Relaxed structures: FeAlNAs

In FeAlNAs, every As atom was replaced by P or Sb. Each began in the structure of FeAlNAs, and the atoms and the lattice relaxed within its symmetry.

FeAlNP (P3m1), held on the lattice of FeAlNAs, spin-polarized, relaxed in PBE (VASP):
{"group": "P3m1", "cell": {"a": 3.418, "c": 6.249}, "sites": [["Al", "1b", "1/3", "2/3", 0.9351], ["Fe", "1a", 0, 0, 0.5362], ["N", "1b", "1/3", "2/3", 0.633], ["P", "1a", 0, 0, 0.1457]]}
